Relaxed structures: BaPtAl2

One point defect at a time was put into BaPtAl2: Ba vacancy; Al-on-Pt antisite. The perfect cell has 32 atoms. Its lattice was held, and the atoms relaxed.

BaPtAl2 (Cmcm), relaxed in r2SCAN:
{"group": "Cmcm", "cell": {"a": 4.281, "b": 12.441, "c": 7.351}, "sites": [["Al", "8f", 0, 0.3098, 0.0626], ["Ba", "4c", 0, 0.0422, 0.25], ["Pt", "4c", 0, 0.2214, 0.75]]}

BaPtAl2 (Cmcm), relaxed in r2SCAN+SOC:
{"group": "Cmcm", "cell": {"a": 4.273, "b": 12.451, "c": 7.336}, "sites": [["Al", "8f", 0, 0.3099, 0.0625], ["Ba", "4c", 0, 0.0428, 0.25], ["Pt", "4c", 0, 0.2209, 0.75]]}

A neutral Ba vacancy in BaPtAl2 (Cmcm), 32-atom cell, relaxed in r2SCAN:
{"group": "Fmm2", "cell": {"a": 8.563, "b": 14.702, "c": 24.881}, "sites": [["Al", "8c", 0, 0.0913, 0.478], ["Al", "8c", 0, 0.0934, 0.9683], ["Al", "8c", 0, 0.1554, 0.7801], ["Al", "8c", 0, 0.1582, 0.2786], ["Al", "16e", 0.2465, 0.1563, 0.0283], ["Al", "16e", 0.249, 0.0926, 0.2219], ["Ba", "4a", 0, 0, 0.1055], ["Ba", "8b", 0.25, 0.25, 0.3953], ["Ba", "8c", 0, 0.2258, 0.6425], ["Ba", "8d", 0.2487, 0, 0.8548], ["Pt", "4a", 0, 0, 0.2368], ["Pt", "4a", 0, 0, 0.7348], ["Pt", "8b", 0.25, 0.25, 0.2631], ["Pt", "8c", 0, 0.2491, 0.0138], ["Pt", "8d", 0.249, 0, 0.985]]}

A neutral Ba vacancy in BaPtAl2 (Cmcm), 32-atom cell, relaxed in PBEsol:
{"group": "Fmm2", "cell": {"a": 8.507, "b": 14.634, "c": 24.331}, "sites": [["Al", "8c", 0, 0.0923, 0.475], ["Al", "8c", 0, 0.0941, 0.9665], ["Al", "8c", 0, 0.1547, 0.7817], ["Al", "8c", 0, 0.1572, 0.281], ["Al", "16e", 0.2476, 0.1552, 0.0308], ["Al", "16e", 0.249, 0.0933, 0.2194], ["Ba", "4a", 0, 0, 0.1043], ["Ba", "8b", 0.25, 0.25, 0.3965], ["Ba", "8c", 0, 0.2307, 0.6438], ["Ba", "8d", 0.2493, 0, 0.8537], ["Pt", "4a", 0, 0, 0.2364], ["Pt", "4a", 0, 0, 0.7339], ["Pt", "8b", 0.25, 0.25, 0.2635], ["Pt", "8c", 0, 0.2489, 0.0143], ["Pt", "8d", 0.2489, 0, 0.9848]]}

A neutral Ba vacancy in BaPtAl2 (Cmcm), 32-atom cell, relaxed in r2SCAN+SOC:
{"group": "Fmm2", "cell": {"a": 8.545, "b": 14.672, "c": 24.901}, "sites": [["Al", "8c", 0, 0.0914, 0.4776], ["Al", "8c", 0, 0.0935, 0.9683], ["Al", "8c", 0, 0.1554, 0.7802], ["Al", "8c", 0, 0.1581, 0.2786], ["Al", "16e", 0.2468, 0.1561, 0.0284], ["Al", "16e", 0.249, 0.0927, 0.2218], ["Ba", "4a", 0, 0, 0.1052], ["Ba", "8b", 0.25, 0.25, 0.3957], ["Ba", "8c", 0, 0.2262, 0.6429], ["Ba", "8d", 0.2488, 0, 0.8545], ["Pt", "4a", 0, 0, 0.2366], ["Pt", "4a", 0, 0, 0.7348], ["Pt", "8b", 0.25, 0.25, 0.2634], ["Pt", "8c", 0, 0.2491, 0.0141], ["Pt", "8d", 0.2489, 0, 0.9846]]}

A neutral Al-on-Pt antisite in BaPtAl2 (Cmcm), 32-atom cell, relaxed in r2SCAN:
{"group": "Fmm2", "cell": {"a": 8.563, "b": 14.702, "c": 24.881}, "sites": [["Al", "4a", 0, 0, 0.2388], ["Al", "8c", 0, 0.0931, 0.9697], ["Al", "8c", 0, 0.0933, 0.4707], ["Al", "8c", 0, 0.1553, 0.7819], ["Al", "8c", 0, 0.1618, 0.2844], ["Al", "16e", 0.2425, 0.0958, 0.717], ["Al", "16e", 0.2498, 0.1569, 0.0293], ["Ba", "4a", 0, 0, 0.1013], ["Ba", "4a", 0, 0, 0.6035], ["Ba", "8b", 0.25, 0.25, 0.3966], ["Ba", "8c", 0, 0.247, 0.1468], ["Ba", "8d", 0.2478, 0, 0.3532], ["Pt", "4a", 0, 0, 0.7375], ["Pt", "8b", 0.25, 0.25, 0.2638], ["Pt", "8c", 0, 0.2497, 0.0139], ["Pt", "8d", 0.25, 0, 0.486]]}

A neutral Al-on-Pt antisite in BaPtAl2 (Cmcm), 32-atom cell, relaxed in PBEsol:
{"group": "Fmm2", "cell": {"a": 8.507, "b": 14.634, "c": 24.331}, "sites": [["Al", "4a", 0, 0, 0.2383], ["Al", "8c", 0, 0.0938, 0.9674], ["Al", "8c", 0, 0.0941, 0.4684], ["Al", "8c", 0, 0.1544, 0.7841], ["Al", "8c", 0, 0.1611, 0.2865], ["Al", "16e", 0.2422, 0.0964, 0.7148], ["Al", "16e", 0.25, 0.1563, 0.0316], ["Ba", "4a", 0, 0, 0.1004], ["Ba", "4a", 0, 0, 0.6025], ["Ba", "8b", 0.25, 0.25, 0.3975], ["Ba", "8c", 0, 0.2468, 0.1474], ["Ba", "8d", 0.2472, 0, 0.3526], ["Pt", "4a", 0, 0, 0.7372], ["Pt", "8b", 0.25, 0.25, 0.264], ["Pt", "8c", 0, 0.2497, 0.014], ["Pt", "8d", 0.25, 0, 0.4859]]}

A neutral Al-on-Pt antisite in BaPtAl2 (Cmcm), 32-atom cell, relaxed in r2SCAN+SOC:
{"group": "Fmm2", "cell": {"a": 8.545, "b": 14.672, "c": 24.901}, "sites": [["Al", "4a", 0, 0, 0.2382], ["Al", "8c", 0, 0.0933, 0.9696], ["Al", "8c", 0, 0.0934, 0.4705], ["Al", "8c", 0, 0.1552, 0.7817], ["Al", "8c", 0, 0.1618, 0.2843], ["Al", "16e", 0.2422, 0.0961, 0.717], ["Al", "16e", 0.2499, 0.1567, 0.0295], ["Ba", "4a", 0, 0, 0.1011], ["Ba", "4a", 0, 0, 0.6034], ["Ba", "8b", 0.25, 0.25, 0.3968], ["Ba", "8c", 0, 0.247, 0.147], ["Ba", "8d", 0.2479, 0, 0.3529], ["Pt", "4a", 0, 0, 0.7372], ["Pt", "8b", 0.25, 0.25, 0.2643], ["Pt", "8c", 0, 0.2497, 0.0142], ["Pt", "8d", 0.25, 0, 0.4858]]}
